Trigonal Mn3Mg2STe4 from first principles

Mn3Mg2STe4 was built from Cd3Hg2STe4 (R3m; itself made from CdTe by substitution) by replacing Hg by Mg, then replacing Cd by Mn.

HSE06: hybrid DFT (our DFT code), gave the structure
r2SCAN: meta-GGA DFT (our DFT code), relaxed for itself
SevenNet-l3i5: machine-learned potential, relaxed for itself

Computing times, on virtual CPUs of a shared Intel Xeon server
Method | k-points | One run
HSE06 (our DFT code) | 3×3×3 | 3 min on 4 CPUs
r2SCAN (our DFT code) | 6×6×6 | 2.3 min on 8 CPUs
r2SCAN+rVV10 (our DFT code) | 6×6×6 | 4.5 min on 2 CPUs
r2SCANh (our DFT code) | 4×4×4 | 3.6 min on 12 CPUs
SevenNet-l3i5 | n/a | under 1 s on 1 CPU
One run is the wall time to compute the 10-atom cell from scratch, at fixed geometry with those k-points, plus any analysis of its bands, orbitals and charges, which differs between methods. Semilocal runs correct the energies, forces and stresses of HSE06 (our DFT code) and r2SCANh (our DFT code) for a coarse k-mesh, and a single run's time leaves them out.

Spin-orbit coupling is left out of the properties listed below, though the crystal holds Te. The formation energy's elemental references include antiferromagnetic fcc Mn and the S8 molecule. The HSE06 k-mesh is coarse, which can put its gap about 0.1 eV off. Bulk Mn3Mg2STe4 was computed with parallel spins. At its relaxed geometry under PBEsol, the lower of two antiparallel starts ends about 140 meV per magnetic atom lower, so the moment, gap and stability given are not the ground state's.

The crystal is trigonal (R3m). Its primitive cell in fractional coordinates:
a, b, c = 4.439, 4.439, 18.321 Å; α, β, γ = 96.96°, 96.96°, 60°
S 0.0508 0.0508 0.1524
Mn 0.3943 0.3943 0.1829
Mn 0.2003 0.2003 0.6009
Mn 0.6029 0.6029 0.8087
Te 0.4452 0.4452 0.3355
Te 0.8486 0.8486 0.5459
Te 0.2512 0.2512 0.7535
Te 0.6536 0.6536 0.9608
Mg 0.0059 0.0059 0.0178
Mg 0.7972 0.7972 0.3917

At 0 K, HSE06 finds no imaginary vibration at the zone centre.

Property | Method and value
Band gap (eV) | HSE06 gives 1.48, r2SCAN gives 0.84
Formation energy (eV/atom) | HSE06 gives −0.898, r2SCAN gives −0.829, SevenNet-l3i5 gives −0.484
Spin moment per atom (μB) | HSE06 gives 1.50, r2SCAN gives 1.50
Volume per atom (Å³) | HSE06 gives 30.96, r2SCAN gives 30.58, SevenNet-l3i5 gives 30.65

PBEsol in our DFT code disagrees on the band gap, giving 0.00 eV. Local-orbital LDA in the program CP2K disagrees on the band gap, giving 0.40 eV.